Relaxed structures from a DFT study of Ru on W's site in WSe2 (P63/mmc)

They can include metastable forms and reference structures, such as a clean host or a free molecule. Learned potentials proposed many of the starting structures, and made any amorphous part.

A periodic cell (RuSe36W17, charge -2), relaxed in r2SCAN+rVV10:
54
Lattice="9.9001 0 0 4.95 8.5737 0 0 0 13.1509" pbc="T T T"
Se 11.529 6.703 1.484
Se 1.752 0.884 1.56
Se 4.978 0.93 1.614
Se 6.547 3.857 1.592
Se 4.942 6.697 1.644
Se 8.276 6.667 1.598
Se 3.246 3.813 1.655
Se 8.303 1.015 1.751
Se 9.897 3.724 1.755
Ru 10.158 1.721 3.285
W 3.3 1.847 3.283
W 6.505 2.005 3.285
W 4.928 4.768 3.284
W 8.139 4.806 3.283
W 11.55 4.959 3.282
W 13.085 7.537 3.283
W 6.655 7.632 3.285
W 9.962 7.57 3.282
Se 8.305 1.017 4.819
Se 9.903 3.728 4.806
Se 3.244 3.816 4.912
Se 4.94 6.697 4.928
Se 1.756 0.885 5.009
Se 4.977 0.929 4.952
Se 6.551 3.86 4.976
Se 8.278 6.668 4.966
Se 11.537 6.71 5.079
Se 3.296 1.91 8.202
Se 6.594 1.907 8.195
Se 9.897 1.909 8.192
Se 4.944 4.768 8.193
Se 8.238 4.763 8.199
Se 11.539 4.764 8.187
Se 6.592 7.617 8.196
Se 9.897 7.624 8.195
Se 13.191 7.626 8.194
W 1.648 0.953 9.858
W 4.959 0.959 9.863
W 8.25 0.967 9.859
W 3.293 3.831 9.86
W 6.595 3.81 9.862
W 9.904 3.819 9.861
W 4.95 6.677 9.861
W 8.25 6.678 9.861
W 11.548 6.666 9.86
Se 3.294 1.911 11.518
Se 6.6 1.907 11.532
Se 9.898 1.907 11.523
Se 4.942 4.769 11.527
Se 8.241 4.764 11.524
Se 11.54 4.768 11.533
Se 6.594 7.623 11.527
Se 9.898 7.621 11.527
Se 13.191 7.628 11.525

A periodic cell (RuSe36W17), relaxed in r2SCAN+rVV10:
54
Lattice="9.9001 0 0 4.95 8.5737 0 0 0 13.1509" pbc="T T T"
Se 4.958 0.976 1.62
Se 3.286 3.793 1.639
Se 6.65 3.794 1.639
Se 9.918 3.935 1.58
Se 4.964 6.585 1.595
Se 8.268 6.708 1.599
Se 11.555 6.715 1.599
Se 1.546 0.953 1.717
Se 8.38 0.95 1.721
W 3.293 1.887 3.288
W 6.621 1.888 3.287
Ru 9.908 2.203 3.287
W 4.962 4.729 3.288
W 8.305 4.827 3.287
W 11.525 4.821 3.287
W 6.57 7.492 3.287
W 13.246 7.493 3.286
W 9.906 7.655 3.287
Se 8.379 0.949 4.853
Se 1.547 0.952 4.859
Se 3.286 3.793 4.936
Se 6.65 3.794 4.936
Se 4.959 0.975 4.954
Se 9.918 3.936 4.995
Se 4.963 6.585 4.978
Se 8.268 6.708 4.976
Se 11.558 6.715 4.974
Se 3.309 1.905 8.198
Se 6.614 1.904 8.198
Se 9.911 1.908 8.2
Se 4.962 4.759 8.201
Se 8.26 4.766 8.202
Se 11.563 4.766 8.201
Se 6.611 7.624 8.2
Se 9.912 7.625 8.203
Se 13.214 7.623 8.2
W 1.665 0.96 9.863
W 4.966 0.96 9.862
W 8.268 0.959 9.863
W 3.316 3.812 9.862
W 6.617 3.812 9.863
W 9.916 3.817 9.862
W 4.967 6.671 9.862
W 8.265 6.676 9.863
W 11.568 6.676 9.862
Se 3.31 1.905 11.527
Se 6.614 1.903 11.527
Se 9.912 1.908 11.526
Se 4.962 4.759 11.524
Se 8.26 4.766 11.522
Se 11.564 4.766 11.522
Se 6.61 7.624 11.525
Se 9.913 7.625 11.523
Se 13.215 7.622 11.525

A periodic cell (RuSe36W17, atomic moments summing to 1.8 μB), relaxed in r2SCAN+rVV10:
54
Lattice="9.9001 0 0 4.95 8.5737 0 0 0 13.1509" pbc="T T T"
Se 1.689 0.926 1.605
Se 4.951 0.941 1.611
Se 3.288 3.821 1.62
Se 6.582 3.829 1.6
Se 4.95 6.681 1.618
Se 8.265 6.676 1.592
Se 11.537 6.682 1.561
Se 8.271 0.973 1.678
Se 9.899 3.754 1.699
Ru 9.989 1.805 3.276
W 3.305 1.903 3.275
W 6.545 1.946 3.275
W 4.942 4.769 3.275
W 8.189 4.799 3.275
W 11.564 4.837 3.275
W 6.623 7.604 3.275
W 9.914 7.595 3.274
W 13.155 7.573 3.274
Se 9.9 3.752 4.848
Se 1.691 0.926 4.946
Se 4.951 0.94 4.938
Se 8.272 0.972 4.871
Se 3.289 3.821 4.93
Se 6.583 3.828 4.95
Se 4.949 6.681 4.932
Se 8.266 6.675 4.956
Se 11.539 6.684 4.987
Se 3.297 1.906 8.188
Se 6.597 1.906 8.187
Se 9.897 1.904 8.186
Se 4.946 4.764 8.187
Se 8.247 4.762 8.187
Se 11.545 4.762 8.186
Se 6.597 7.62 8.188
Se 9.897 7.622 8.188
Se 13.196 7.622 8.186
W 1.653 0.959 9.847
W 4.955 0.959 9.848
W 8.255 0.959 9.847
W 3.302 3.818 9.847
W 6.603 3.816 9.848
W 9.904 3.814 9.847
W 4.953 6.675 9.847
W 8.254 6.673 9.847
W 11.554 6.673 9.847
Se 3.297 1.906 11.507
Se 6.599 1.905 11.509
Se 9.898 1.904 11.508
Se 4.946 4.763 11.507
Se 8.248 4.762 11.508
Se 11.545 4.762 11.508
Se 6.597 7.621 11.507
Se 9.898 7.62 11.506
Se 13.196 7.622 11.508

A periodic cell (RuSe36W17, charge +2), relaxed in r2SCAN+rVV10:
54
Lattice="9.9001 0 0 4.95 8.5737 0 0 0 13.1509" pbc="T T T"
Se 4.952 0.949 1.609
Se 1.628 0.954 1.644
Se 8.275 0.966 1.637
Se 3.298 3.81 1.604
Se 6.605 3.812 1.605
Se 9.892 3.8 1.641
Se 4.953 6.671 1.606
Se 8.263 6.677 1.582
Se 11.547 6.675 1.603
W 3.295 1.901 3.273
W 6.597 1.902 3.274
Ru 9.895 1.903 3.277
W 4.944 4.755 3.27
W 8.233 4.787 3.274
W 11.548 4.764 3.271
W 6.613 7.592 3.273
W 9.893 7.615 3.273
W 13.195 7.614 3.273
Se 1.64 0.95 4.91
Se 4.951 0.949 4.938
Se 8.273 0.962 4.912
Se 3.3 3.811 4.937
Se 6.602 3.813 4.94
Se 9.896 3.798 4.903
Se 4.954 6.665 4.938
Se 11.546 6.672 4.942
Se 8.263 6.676 4.965
Se 3.299 1.902 8.191
Se 6.598 1.901 8.19
Se 9.899 1.902 8.191
Se 4.949 4.762 8.194
Se 8.249 4.762 8.189
Se 11.549 4.761 8.189
Se 6.599 7.619 8.191
Se 9.898 7.619 8.191
Se 13.199 7.618 8.19
W 1.656 0.956 9.849
W 4.956 0.956 9.849
W 8.255 0.957 9.848
W 3.305 3.814 9.849
W 6.608 3.813 9.848
W 9.905 3.816 9.846
W 8.255 6.673 9.849
W 11.555 6.673 9.848
W 4.956 6.675 9.85
Se 3.298 1.902 11.508
Se 6.599 1.902 11.508
Se 9.898 1.904 11.503
Se 4.949 4.761 11.505
Se 8.251 4.761 11.507
Se 11.546 4.761 11.506
Se 6.599 7.621 11.508
Se 9.899 7.618 11.506
Se 13.196 7.621 11.506

A periodic cell (RuSe36W17, charge -4), relaxed in r2SCAN+rVV10:
54
Lattice="9.9001 0 0 4.95 8.5737 0 0 0 13.1509" pbc="T T T"
Se 1.84 0.841 1.488
Se 4.963 0.884 1.58
Se 8.115 0.953 1.573
Se 6.588 3.854 1.646
Se 8.32 6.575 1.609
Se 11.54 6.611 1.608
Se 4.953 6.675 1.647
Se 3.242 3.809 1.675
Se 9.881 3.577 1.93
Ru 9.978 1.282 3.072
W 6.733 7.616 3.241
W 3.365 1.851 3.272
W 6.453 1.956 3.282
W 4.928 4.755 3.299
W 9.929 7.563 3.306
W 13.113 7.651 3.261
W 8.186 4.799 3.385
W 11.525 4.831 3.376
Se 8.26 1.083 4.824
Se 1.683 0.948 4.891
Se 4.963 6.729 4.891
Se 4.953 0.899 4.994
Se 3.277 3.783 4.952
Se 6.543 3.832 4.994
Se 8.258 6.709 5.006
Se 11.593 6.718 5.014
Se 9.869 3.97 5.135
Se 3.295 1.909 8.203
Se 6.604 1.9 8.179
Se 9.893 1.905 8.184
Se 8.233 4.747 8.175
Se 4.949 4.771 8.186
Se 11.54 4.756 8.152
Se 6.601 7.616 8.196
Se 9.899 7.616 8.193
Se 13.193 7.619 8.187
W 1.647 0.957 9.86
W 4.976 0.964 9.86
W 8.244 0.961 9.86
W 3.28 3.839 9.854
W 6.599 3.789 9.862
W 9.906 3.827 9.851
W 8.254 6.64 9.854
W 11.55 6.629 9.852
W 4.954 6.678 9.861
Se 3.299 1.914 11.511
Se 6.609 1.903 11.544
Se 9.894 1.907 11.524
Se 8.239 4.747 11.534
Se 4.946 4.768 11.524
Se 11.538 4.758 11.549
Se 6.608 7.616 11.528
Se 9.901 7.607 11.514
Se 13.188 7.618 11.526

A periodic cell (RuSe36W17, charge -1, atomic moments summing to 0.9 μB), relaxed in r2SCAN+rVV10:
54
Lattice="9.9001 0 0 4.95 8.5737 0 0 0 13.1509" pbc="T T T"
Se 4.971 0.954 1.568
Se 3.294 3.787 1.644
Se 6.639 3.796 1.642
Se 9.913 3.941 1.567
Se 4.969 6.599 1.595
Se 8.272 6.701 1.605
Se 11.551 6.704 1.61
Se 1.555 0.98 1.747
Se 8.366 0.965 1.743
W 3.375 1.862 3.287
W 6.556 1.876 3.289
Ru 9.891 2.212 3.287
W 4.959 4.739 3.287
W 8.295 4.815 3.286
W 11.53 4.802 3.287
W 6.581 7.499 3.287
W 13.242 7.49 3.286
W 9.9 7.671 3.288
Se 1.556 0.978 4.832
Se 8.366 0.963 4.832
Se 3.293 3.788 4.928
Se 6.64 3.798 4.931
Se 4.965 0.952 5.008
Se 9.912 3.94 5.006
Se 4.967 6.598 4.978
Se 8.271 6.701 4.97
Se 11.553 6.705 4.963
Se 3.31 1.903 8.198
Se 6.614 1.903 8.199
Se 9.911 1.908 8.199
Se 4.962 4.759 8.2
Se 8.261 4.764 8.201
Se 11.564 4.764 8.203
Se 6.61 7.623 8.201
Se 9.912 7.625 8.2
Se 13.215 7.625 8.198
W 1.665 0.962 9.862
W 4.965 0.96 9.863
W 8.271 0.96 9.863
W 3.32 3.812 9.863
W 6.618 3.814 9.862
W 9.917 3.816 9.864
W 4.966 6.672 9.861
W 8.268 6.677 9.862
W 11.569 6.679 9.861
Se 3.309 1.904 11.528
Se 6.613 1.903 11.527
Se 9.912 1.907 11.528
Se 4.962 4.76 11.526
Se 8.259 4.765 11.522
Se 11.564 4.765 11.521
Se 6.609 7.622 11.523
Se 9.914 7.623 11.525
Se 13.214 7.622 11.524

A periodic cell (RuSe36W17, charge +1, atomic moments summing to 0.9 μB), relaxed in r2SCAN+rVV10:
54
Lattice="9.9001 0 0 4.95 8.5737 0 0 0 13.1509" pbc="T T T"
Se 4.961 0.966 1.622
Se 3.304 3.808 1.629
Se 6.632 3.81 1.628
Se 9.914 3.876 1.619
Se 4.964 6.637 1.608
Se 8.277 6.691 1.596
Se 11.552 6.694 1.608
Se 1.596 0.958 1.693
Se 8.328 0.961 1.69
W 3.304 1.902 3.288
W 6.611 1.905 3.287
Ru 9.905 2.067 3.287
W 4.962 4.749 3.287
W 8.272 4.806 3.287
W 11.548 4.793 3.287
W 6.605 7.537 3.287
W 13.219 7.549 3.286
W 9.905 7.637 3.287
Se 1.597 0.957 4.883
Se 8.329 0.96 4.884
Se 3.304 3.807 4.945
Se 6.633 3.81 4.947
Se 4.962 0.966 4.952
Se 9.914 3.876 4.955
Se 4.964 6.637 4.965
Se 8.277 6.691 4.978
Se 11.553 6.694 4.966
Se 3.31 1.907 8.203
Se 6.612 1.907 8.203
Se 9.911 1.909 8.204
Se 4.961 4.764 8.205
Se 8.261 4.767 8.204
Se 11.562 4.767 8.204
Se 6.611 7.626 8.204
Se 9.911 7.626 8.205
Se 13.212 7.625 8.204
W 1.667 0.963 9.863
W 4.968 0.963 9.862
W 8.268 0.962 9.863
W 3.317 3.818 9.862
W 6.619 3.817 9.862
W 9.918 3.821 9.862
W 4.968 6.677 9.863
W 8.268 6.679 9.863
W 11.569 6.679 9.862
Se 3.31 1.907 11.523
Se 6.612 1.907 11.523
Se 9.911 1.91 11.521
Se 4.961 4.764 11.52
Se 8.261 4.767 11.52
Se 11.562 4.767 11.52
Se 6.611 7.625 11.522
Se 9.912 7.625 11.52
Se 13.212 7.624 11.521

A periodic cell (RuSe36W17, charge -2), relaxed in r2SCAN+rVV10:
54
Lattice="9.9001 0 0 4.95 8.5737 0 0 0 13.1509" pbc="T T T"
Se 1.789 0.819 1.448
Se 4.931 0.922 1.611
Se 8.147 0.989 1.621
Se 8.267 6.58 1.623
Se 11.505 6.633 1.649
Se 4.89 6.672 1.636
Se 3.159 3.801 1.672
Se 6.498 3.853 1.651
Se 9.783 3.635 1.872
Ru 10.055 1.419 3.096
W 6.66 7.617 3.235
W 3.227 1.817 3.267
W 6.45 1.983 3.3
W 4.843 4.756 3.302
W 9.867 7.59 3.306
W 13.119 7.676 3.277
W 8.095 4.79 3.389
W 11.419 4.771 3.363
Se 8.26 1.12 4.838
Se 1.626 0.9 4.929
Se 3.181 3.77 4.946
Se 4.908 6.721 4.904
Se 4.898 0.93 4.967
Se 6.447 3.839 5.005
Se 8.201 6.707 4.992
Se 11.535 6.711 4.976
Se 9.775 3.996 5.161
Se 3.303 1.918 8.195
Se 6.603 1.918 8.189
Se 9.906 1.915 8.19
Se 4.946 4.778 8.192
Se 8.249 4.773 8.187
Se 11.548 4.774 8.181
Se 6.6 7.631 8.195
Se 9.906 7.629 8.191
Se 13.203 7.637 8.191
W 1.657 0.964 9.86
W 4.96 0.967 9.858
W 8.255 0.974 9.858
W 3.298 3.831 9.859
W 6.603 3.826 9.86
W 9.907 3.829 9.852
W 4.955 6.684 9.858
W 8.255 6.678 9.854
W 11.557 6.673 9.857
Se 3.306 1.919 11.52
Se 6.602 1.918 11.524
Se 9.904 1.917 11.524
Se 4.947 4.776 11.524
Se 8.255 4.77 11.523
Se 11.545 4.772 11.529
Se 6.604 7.624 11.52
Se 9.903 7.626 11.519
Se 13.199 7.635 11.523

A periodic cell (RuSe36W17, charge -2), relaxed in r2SCAN+rVV10:
54
Lattice="9.9001 0 0 4.95 8.5737 0 0 0 13.1509" pbc="T T T"
Se 8.274 0.892 1.524
Se 1.644 0.873 1.643
Se 5.002 0.948 1.611
Se 3.291 3.775 1.647
Se 6.654 3.788 1.613
Se 9.931 3.854 1.628
Se 4.993 6.595 1.59
Se 8.326 6.673 1.565
Se 11.582 6.671 1.588
W 13.254 7.534 3.235
W 3.314 1.831 3.281
W 6.639 1.897 3.261
W 4.978 4.717 3.274
W 8.263 4.827 3.273
W 11.535 4.806 3.302
W 6.659 7.474 3.257
W 9.942 7.613 3.273
Ru 10.246 2.159 3.369
Se 8.49 1.013 4.727
Se 1.703 0.861 4.923
Se 5.01 0.95 4.931
Se 3.318 3.785 4.927
Se 6.649 3.787 4.925
Se 4.981 6.616 4.928
Se 9.905 3.93 5.001
Se 8.311 6.676 4.978
Se 11.613 6.71 4.952
Se 3.296 1.904 8.202
Se 6.599 1.895 8.194
Se 9.901 1.906 8.203
Se 4.951 4.761 8.211
Se 8.247 4.762 8.207
Se 11.55 4.761 8.201
Se 6.598 7.621 8.207
Se 9.905 7.622 8.209
Se 13.193 7.623 8.196
W 1.656 0.955 9.868
W 4.957 0.963 9.869
W 8.249 0.953 9.866
W 3.301 3.811 9.868
W 6.61 3.796 9.864
W 9.906 3.818 9.868
W 4.947 6.684 9.864
W 8.255 6.675 9.868
W 11.562 6.671 9.87
Se 3.295 1.903 11.54
Se 6.605 1.89 11.546
Se 9.898 1.905 11.532
Se 4.951 4.76 11.522
Se 8.247 4.761 11.529
Se 11.55 4.759 11.535
Se 6.597 7.623 11.534
Se 9.904 7.623 11.534
Se 13.194 7.63 11.544

A periodic cell (RuSe76W37, charge -2), relaxed in r2SCAN+rVV10:
114
Lattice="-11.5501 -8.5737 0 -13.2001 5.7158 0 -6.6001 0 -13.1509" pbc="T T T"
Se -16.409 -7.668 -11.594
Se -19.808 -1.882 -11.553
Se -16.528 -1.876 -11.574
Se -9.929 -1.884 -11.552
Se -11.57 0.956 -11.555
Se -24.761 -4.759 -11.532
Se -14.882 -4.756 -11.517
Se -21.498 -4.724 -11.544
Se -26.39 -1.9 -11.526
Se -23.109 -1.874 -11.523
Se -13.221 -1.895 -11.516
Se -24.764 0.979 -11.532
Se -21.462 0.978 -11.523
Se -18.168 0.964 -11.522
Se -14.861 0.956 -11.521
Se -19.818 3.842 -11.522
Se -16.496 3.808 -11.528
Se -18.178 -4.843 -11.413
Se -8.212 1.032 -11.43
Ru -17.925 -6.828 -9.864
W -14.847 -6.685 -9.864
W -26.398 -3.809 -9.864
W -23.123 -3.788 -9.863
W -13.218 -3.811 -9.864
W -19.914 -3.743 -9.863
W -16.49 -3.707 -9.863
W -18.156 -0.958 -9.864
W -14.904 -0.954 -9.863
W -8.304 -0.975 -9.864
W -24.758 -0.924 -9.864
W -21.44 -0.931 -9.864
W -11.554 -0.93 -9.864
W -23.122 1.945 -9.864
W -19.812 1.935 -9.864
W -16.51 1.912 -9.863
W -13.197 1.903 -9.863
W -10.017 1.985 -9.863
W -18.134 4.774 -9.864
Se -18.178 -4.843 -8.314
Se -8.211 1.033 -8.297
Se -14.882 -4.757 -8.211
Se -21.498 -4.725 -8.183
Se -11.564 -4.737 -8.195
Se -26.39 -1.9 -8.201
Se -23.109 -1.873 -8.204
Se -19.807 -1.882 -8.174
Se -16.528 -1.875 -8.153
Se -13.221 -1.896 -8.211
Se -9.929 -1.884 -8.176
Se -21.462 0.978 -8.205
Se -18.168 0.964 -8.205
Se -14.861 0.956 -8.205
Se -11.57 0.956 -8.171
Se -19.818 3.842 -8.206
Se -16.496 3.809 -8.2
Se -13.211 3.815 -8.195
Se -16.41 -7.668 -8.135
Se -18.148 -6.67 -4.956
Se -14.848 -6.667 -4.951
Se -11.55 -6.668 -4.955
Se -23.103 -3.809 -4.954
Se -19.798 -3.812 -4.959
Se -16.5 -3.813 -4.957
Se -13.201 -3.811 -4.954
Se -9.9 -3.81 -4.953
Se -21.451 -0.952 -4.954
Se -18.15 -0.951 -4.955
Se -14.848 -0.954 -4.953
Se -11.55 -0.954 -4.955
Se -8.25 -0.951 -4.958
Se -4.948 -0.953 -4.953
Se -19.8 1.906 -4.954
Se -16.5 1.907 -4.953
Se -13.2 1.906 -4.953
Se -9.897 1.904 -4.958
Se -14.85 4.764 -4.95
W -13.196 -7.619 -3.285
W -21.448 -4.763 -3.292
W -18.15 -4.765 -3.29
W -14.85 -4.761 -3.286
W -11.55 -4.764 -3.287
W -8.249 -4.763 -3.288
W -23.101 -1.903 -3.287
W -19.799 -1.907 -3.29
W -16.5 -1.906 -3.29
W -13.197 -1.907 -3.287
W -9.899 -1.904 -3.288
W -6.601 -1.904 -3.288
W -18.149 0.954 -3.287
W -14.849 0.952 -3.287
W -11.548 0.951 -3.289
W -8.248 0.953 -3.29
W -4.949 0.952 -3.287
W -16.5 3.811 -3.284
W -13.2 3.81 -3.286
Se -14.848 -6.668 -1.619
Se -11.548 -6.667 -1.618
Se -23.098 -3.812 -1.623
Se -19.801 -3.811 -1.624
Se -16.503 -3.81 -1.622
Se -13.198 -3.812 -1.618
Se -9.901 -3.811 -1.619
Se -6.6 -3.809 -1.62
Se -21.447 -0.953 -1.623
Se -18.15 -0.953 -1.624
Se -14.85 -0.954 -1.623
Se -11.549 -0.952 -1.621
Se -8.25 -0.952 -1.622
Se -4.951 -0.953 -1.62
Se -16.499 1.905 -1.62
Se -13.198 1.903 -1.621
Se -9.899 1.906 -1.624
Se -6.6 1.906 -1.621
Se -14.849 4.766 -1.618

A periodic cell (RuSe76W37), relaxed in r2SCAN+rVV10:
114
Lattice="-11.5501 -8.5737 0 -13.2001 5.7158 0 -6.6001 0 -13.1509" pbc="T T T"
Se -18.148 -4.653 -11.576
Se -9.903 -1.925 -11.552
Se -19.799 3.724 -11.551
Se -16.492 3.794 -11.552
Se -24.743 -4.773 -11.519
Se -21.426 -4.779 -11.519
Se -14.872 -4.781 -11.52
Se -26.431 -1.923 -11.531
Se -23.117 -1.922 -11.529
Se -19.81 -1.878 -11.529
Se -16.483 -1.879 -11.53
Se -13.188 -1.917 -11.524
Se -24.764 0.935 -11.522
Se -21.47 0.931 -11.528
Se -18.134 0.94 -11.53
Se -11.516 0.938 -11.53
Se -14.829 0.953 -11.526
Se -16.612 -7.638 -11.433
Se -8.136 0.937 -11.433
W -14.87 -6.693 -9.863
Ru -18.149 -6.376 -9.863
W -26.415 -3.825 -9.863
W -23.087 -3.821 -9.863
W -19.769 -3.776 -9.863
W -16.527 -3.777 -9.863
W -13.214 -3.825 -9.863
W -8.223 -1.096 -9.863
W -24.774 -0.976 -9.863
W -21.474 -0.963 -9.863
W -11.528 -0.966 -9.863
W -18.143 -0.947 -9.863
W -14.829 -0.95 -9.863
W -23.117 1.902 -9.863
W -19.801 1.862 -9.863
W -16.482 1.908 -9.863
W -13.174 1.891 -9.863
W -9.878 1.884 -9.863
W -18.174 4.618 -9.863
Se -16.612 -7.638 -8.292
Se -8.136 0.937 -8.293
Se -21.426 -4.779 -8.207
Se -14.873 -4.781 -8.207
Se -11.564 -4.782 -8.204
Se -18.149 -4.653 -8.15
Se -26.431 -1.924 -8.196
Se -23.117 -1.922 -8.198
Se -19.81 -1.878 -8.198
Se -16.483 -1.878 -8.197
Se -13.188 -1.917 -8.203
Se -9.903 -1.925 -8.174
Se -21.47 0.931 -8.199
Se -18.134 0.94 -8.197
Se -11.516 0.938 -8.196
Se -14.829 0.953 -8.2
Se -19.799 3.724 -8.175
Se -16.492 3.795 -8.174
Se -13.193 3.801 -8.208
Se -18.149 -6.667 -4.95
Se -14.852 -6.67 -4.953
Se -11.55 -6.668 -4.952
Se -13.201 -3.811 -4.952
Se -9.899 -3.811 -4.952
Se -14.851 -0.952 -4.952
Se -11.55 -0.952 -4.953
Se -8.248 -0.95 -4.953
Se -4.949 -0.951 -4.951
Se -19.8 1.902 -4.951
Se -16.501 1.905 -4.951
Se -13.199 1.906 -4.951
Se -9.897 1.906 -4.953
Se -14.849 4.763 -4.95
Se -23.1 -3.811 -4.95
Se -19.801 -3.809 -4.948
Se -16.499 -3.809 -4.949
Se -21.45 -0.953 -4.95
Se -18.151 -0.953 -4.949
W -13.2 -7.62 -3.289
W -21.45 -4.763 -3.286
W -18.149 -4.763 -3.287
W -14.85 -4.764 -3.288
W -11.55 -4.762 -3.288
W -8.25 -4.764 -3.287
W -23.101 -1.905 -3.288
W -19.801 -1.904 -3.285
W -16.5 -1.905 -3.286
W -13.2 -1.904 -3.29
W -9.899 -1.904 -3.291
W -6.6 -1.905 -3.289
W -18.15 0.953 -3.287
W -14.849 0.953 -3.289
W -11.548 0.953 -3.29
W -8.248 0.954 -3.288
W -4.949 0.954 -3.287
W -16.499 3.811 -3.288
W -13.199 3.81 -3.287
Se -14.848 -6.67 -1.623
Se -11.551 -6.667 -1.625
Se -23.101 -3.809 -1.623
Se -19.8 -3.811 -1.623
Se -16.499 -3.811 -1.624
Se -13.2 -3.809 -1.626
Se -9.9 -3.808 -1.626
Se -6.601 -3.81 -1.625
Se -21.453 -0.953 -1.621
Se -18.15 -0.952 -1.623
Se -14.849 -0.952 -1.625
Se -11.549 -0.953 -1.627
Se -8.249 -0.952 -1.626
Se -4.951 -0.953 -1.625
Se -16.499 1.905 -1.625
Se -13.199 1.903 -1.625
Se -9.9 1.904 -1.625
Se -6.599 1.906 -1.623
Se -14.85 4.765 -1.624

A periodic cell (RuSe76W37, charge +2), relaxed in r2SCAN+rVV10:
114
Lattice="-11.5501 -8.5737 0 -13.2001 5.7158 0 -6.6001 0 -13.1509" pbc="T T T"
Se -16.51 -7.616 -11.499
Se -24.746 -4.764 -11.529
Se -21.446 -4.763 -11.527
Se -18.15 -4.774 -11.498
Se -14.853 -4.765 -11.527
Se -26.392 -1.911 -11.534
Se -23.101 -1.904 -11.528
Se -19.798 -1.893 -11.534
Se -16.503 -1.895 -11.534
Se -13.202 -1.907 -11.529
Se -9.909 -1.908 -11.534
Se -11.556 0.946 -11.534
Se -24.75 0.954 -11.529
Se -21.45 0.954 -11.529
Se -18.151 0.958 -11.529
Se -14.849 0.953 -11.526
Se -8.239 0.959 -11.5
Se -19.8 3.815 -11.527
Se -16.49 3.808 -11.534
Ru -18.151 -6.669 -9.863
W -14.836 -6.677 -9.863
W -26.396 -3.812 -9.863
W -23.097 -3.81 -9.863
W -19.8 -3.792 -9.863
W -16.5 -3.793 -9.863
W -13.203 -3.813 -9.863
W -24.751 -0.95 -9.863
W -21.451 -0.953 -9.863
W -14.85 -0.956 -9.863
W -11.553 -0.954 -9.863
W -8.264 -0.959 -9.863
W -18.15 -0.949 -9.863
W -23.099 1.906 -9.864
W -19.801 1.909 -9.863
W -16.502 1.908 -9.863
W -13.196 1.907 -9.863
W -9.912 1.897 -9.863
W -18.135 4.755 -9.863
Se -16.51 -7.616 -8.227
Se -21.446 -4.763 -8.199
Se -18.15 -4.774 -8.227
Se -14.853 -4.765 -8.199
Se -11.549 -4.762 -8.198
Se -26.392 -1.911 -8.193
Se -23.101 -1.904 -8.198
Se -19.799 -1.893 -8.192
Se -16.503 -1.895 -8.192
Se -13.202 -1.907 -8.197
Se -9.909 -1.908 -8.193
Se -11.556 0.946 -8.192
Se -21.45 0.953 -8.198
Se -18.151 0.958 -8.198
Se -14.849 0.953 -8.201
Se -8.24 0.959 -8.226
Se -19.8 3.815 -8.2
Se -16.49 3.808 -8.192
Se -13.196 3.81 -8.197
Se -14.851 -6.67 -4.95
Se -11.55 -6.669 -4.952
Se -23.099 -3.811 -4.951
Se -19.798 -3.81 -4.95
Se -13.201 -3.811 -4.951
Se -9.899 -3.81 -4.951
Se -21.449 -0.952 -4.951
Se -14.85 -0.952 -4.95
Se -8.251 -0.951 -4.95
Se -4.949 -0.952 -4.95
Se -16.5 1.906 -4.95
Se -9.899 1.904 -4.95
Se -18.15 -6.669 -4.947
Se -16.501 -3.811 -4.95
Se -18.149 -0.952 -4.95
Se -11.55 -0.952 -4.95
Se -19.801 1.906 -4.95
Se -13.2 1.906 -4.95
Se -14.849 4.763 -4.95
W -13.199 -7.621 -3.289
W -21.449 -4.763 -3.288
W -18.149 -4.763 -3.286
W -14.85 -4.763 -3.288
W -11.55 -4.763 -3.29
W -8.25 -4.763 -3.287
W -23.099 -1.905 -3.29
W -19.799 -1.905 -3.288
W -16.5 -1.905 -3.288
W -13.2 -1.905 -3.288
W -9.9 -1.905 -3.288
W -6.6 -1.904 -3.288
W -18.15 0.954 -3.288
W -14.85 0.953 -3.288
W -11.55 0.954 -3.287
W -8.25 0.953 -3.286
W -4.95 0.953 -3.286
W -16.5 3.811 -3.287
W -13.199 3.811 -3.287
Se -14.849 -6.669 -1.625
Se -11.549 -6.668 -1.628
Se -23.098 -3.809 -1.626
Se -19.8 -3.81 -1.626
Se -16.499 -3.81 -1.625
Se -13.199 -3.811 -1.626
Se -9.901 -3.81 -1.625
Se -6.6 -3.81 -1.626
Se -21.45 -0.954 -1.625
Se -18.15 -0.952 -1.625
Se -14.85 -0.952 -1.625
Se -11.55 -0.952 -1.626
Se -8.25 -0.953 -1.625
Se -4.95 -0.953 -1.625
Se -16.5 1.906 -1.625
Se -13.2 1.906 -1.625
Se -9.9 1.906 -1.625
Se -6.6 1.905 -1.623
Se -14.85 4.764 -1.625
